Relaxed structures: SrPdSb

Films of SrPdSb with (11-20) faces were cut to different thicknesses. Each has the bulk's composition, and bare surfaces. Indices refer to the conventional cell of the ordered crystal (P63/mmc). The in-plane lattice was held at the bulk's, and all atoms relaxed.

SrPdSb (P63/mmc), relaxed in PBEsol:
{"group": "P6_3/mmc", "cell": {"a": 4.494, "c": 9.104}, "sites": [["Pd", "2c", "1/3", "2/3", 0.25], ["Sb", "2d", "1/3", "2/3", 0.75], ["Sr", "2a", 0, 0, 0]]}

The (11-20) surface of SrPdSb (P63/mmc), 4.5 Å film, relaxed in r2SCAN:
12
Lattice="9.2898 0 0 0 7.839 0 0 0 15.2471" pbc="T T F"
Sb 2.322 0 5.93
Sb 6.967 0 5.93
Sr 0 3.919 6.733
Sr 4.645 3.919 6.733
Pd 2.322 1.96 7.624
Pd 6.967 1.96 7.624
Pd 2.322 5.879 7.624
Pd 6.967 5.879 7.624
Sr 0 0 8.514
Sr 4.645 0 8.514
Sb 2.322 3.919 9.317
Sb 6.967 3.919 9.317

The (11-20) surface of SrPdSb (P63/mmc), 4.5 Å film, relaxed in PBEsol:
12
Lattice="9.1042 0 0 0 7.7841 0 0 0 15.2471" pbc="T T F"
Sb 2.276 0 5.925
Sb 6.828 0 5.925
Sr 0 3.892 6.743
Sr 4.552 3.892 6.743
Pd 2.276 1.946 7.624
Pd 6.828 1.946 7.624
Pd 2.276 5.838 7.624
Pd 6.828 5.838 7.624
Sr 0 0 8.504
Sr 4.552 0 8.504
Sb 2.276 3.892 9.322
Sb 6.828 3.892 9.322

The (11-20) surface of SrPdSb (P63/mmc), 6.7 Å film, relaxed in r2SCAN:
18
Lattice="9.2898 0 0 0 7.839 0 0 0 17.4942" pbc="T T F"
Sb 2.322 1.415 6.406
Sb 6.967 6.424 6.406
Sr 0 3.919 6.644
Sr 4.645 3.919 6.644
Pd 6.967 1.16 6.691
Pd 2.322 6.679 6.691
Sr 0 0 8.747
Sr 4.645 0 8.747
Pd 2.322 2.542 8.747
Sb 6.967 2.664 8.747
Sb 2.322 5.175 8.747
Pd 6.967 5.297 8.747
Pd 6.967 1.16 10.803
Pd 2.322 6.679 10.803
Sr 0 3.919 10.85
Sr 4.645 3.919 10.85
Sb 2.322 1.415 11.088
Sb 6.967 6.424 11.088

The (11-20) surface of SrPdSb (P63/mmc), 6.7 Å film, relaxed in PBEsol:
18
Lattice="9.1042 0 0 0 7.7841 0 0 0 17.4942" pbc="T T F"
Sb 2.276 1.376 6.396
Sb 6.828 6.408 6.396
Sr 0 3.892 6.639
Sr 4.552 3.892 6.639
Pd 6.828 1.172 6.717
Pd 2.276 6.612 6.717
Sr 0 0 8.747
Sr 4.552 0 8.747
Pd 2.276 2.471 8.747
Sb 6.828 2.695 8.747
Sb 2.276 5.089 8.747
Pd 6.828 5.314 8.747
Pd 6.828 1.172 10.777
Pd 2.276 6.612 10.777
Sr 0 3.892 10.855
Sr 4.552 3.892 10.855
Sb 2.276 1.376 11.098
Sb 6.828 6.408 11.098

The (11-20) surface of SrPdSb (P63/mmc), 9.0 Å film, relaxed in r2SCAN:
24
Lattice="9.2898 0 0 0 7.839 0 0 0 19.7413" pbc="T T F"
Sb 2.322 1.324 6.26
Sb 6.967 6.515 6.26
Sr 0 3.919 6.748
Sr 4.645 3.919 6.748
Pd 6.967 1.231 6.774
Pd 2.322 6.608 6.774
Pd 2.322 2.578 8.543
Pd 6.967 5.261 8.543
Sr 0 0 8.567
Sr 4.645 0 8.567
Sb 6.967 2.638 8.929
Sb 2.322 5.201 8.929
Sb 2.322 1.281 10.812
Sb 6.967 6.558 10.812
Pd 6.967 1.342 11.199
Sr 0 3.919 11.174
Sr 4.645 3.919 11.174
Pd 2.322 6.497 11.199
Sr 0 0 12.993
Sr 4.645 0 12.993
Pd 2.322 2.689 12.967
Pd 6.967 5.15 12.967
Sb 6.967 2.595 13.481
Sb 2.322 5.244 13.481

The (11-20) surface of SrPdSb (P63/mmc), 9.0 Å film, relaxed in PBEsol:
24
Lattice="9.1042 0 0 0 7.7841 0 0 0 19.7413" pbc="T T F"
Sb 2.276 1.286 6.266
Sb 6.828 6.498 6.266
Pd 6.828 1.241 6.799
Sr 0 3.892 6.758
Sr 4.552 3.892 6.758
Pd 2.276 6.543 6.799
Pd 2.276 2.532 8.545
Pd 6.828 5.252 8.545
Sr 0 0 8.587
Sr 4.552 0 8.587
Sb 6.828 2.645 8.936
Sb 2.276 5.139 8.936
Sb 2.276 1.247 10.805
Sb 6.828 6.537 10.805
Pd 6.828 1.36 11.197
Sr 0 3.892 11.154
Sr 4.552 3.892 11.154
Pd 2.276 6.424 11.197
Pd 2.276 2.651 12.943
Pd 6.828 5.133 12.943
Sr 0 0 12.983
Sr 4.552 0 12.983
Sb 6.828 2.606 13.475
Sb 2.276 5.178 13.475

The (11-20) surface of SrPdSb (P63/mmc), 11.2 Å film, relaxed in r2SCAN:
30
Lattice="9.2898 0 0 0 7.839 0 0 0 21.9884" pbc="T T F"
Sb 2.322 1.404 6.296
Sb 6.967 6.435 6.296
Sr 0 3.919 6.643
Sr 4.645 3.919 6.643
Pd 6.967 1.131 6.765
Pd 2.322 6.708 6.765
Sr 0 0 8.653
Sr 4.645 0 8.653
Pd 2.322 2.532 8.656
Pd 6.967 5.307 8.656
Sb 6.967 2.689 8.784
Sb 2.322 5.15 8.784
Sb 2.322 1.322 10.994
Pd 6.967 1.303 10.994
Sr 0 3.919 10.994
Sr 4.645 3.919 10.994
Pd 2.322 6.536 10.994
Sb 6.967 6.517 10.994
Sb 6.967 2.689 13.204
Sb 2.322 5.15 13.204
Sr 0 0 13.336
Sr 4.645 0 13.336
Pd 2.322 2.532 13.332
Pd 6.967 5.307 13.332
Pd 6.967 1.131 15.223
Pd 2.322 6.708 15.223
Sr 0 3.919 15.346
Sr 4.645 3.919 15.346
Sb 2.322 1.404 15.693
Sb 6.967 6.435 15.693

The (11-20) surface of SrPdSb (P63/mmc), 11.2 Å film, relaxed in PBEsol:
30
Lattice="9.1042 0 0 0 7.7841 0 0 0 21.9884" pbc="T T F"
Sb 2.276 1.351 6.315
Sb 6.828 6.433 6.315
Sr 0 3.892 6.678
Sr 4.552 3.892 6.678
Pd 6.828 1.165 6.777
Pd 2.276 6.62 6.777
Pd 2.276 2.508 8.649
Pd 6.828 5.277 8.649
Sr 0 0 8.681
Sr 4.552 0 8.681
Sb 6.828 2.672 8.815
Sb 2.276 5.112 8.815
Sb 2.276 1.329 10.994
Pd 6.828 1.282 10.994
Sr 0 3.892 10.994
Sr 4.552 3.892 10.994
Pd 2.276 6.502 10.994
Sb 6.828 6.455 10.994
Sb 6.828 2.672 13.173
Sb 2.276 5.112 13.173
Sr 0 0 13.307
Sr 4.552 0 13.307
Pd 2.276 2.508 13.34
Pd 6.828 5.277 13.34
Pd 6.828 1.165 15.212
Pd 2.276 6.62 15.212
Sr 0 3.892 15.31
Sr 4.552 3.892 15.31
Sb 2.276 1.351 15.673
Sb 6.828 6.433 15.673
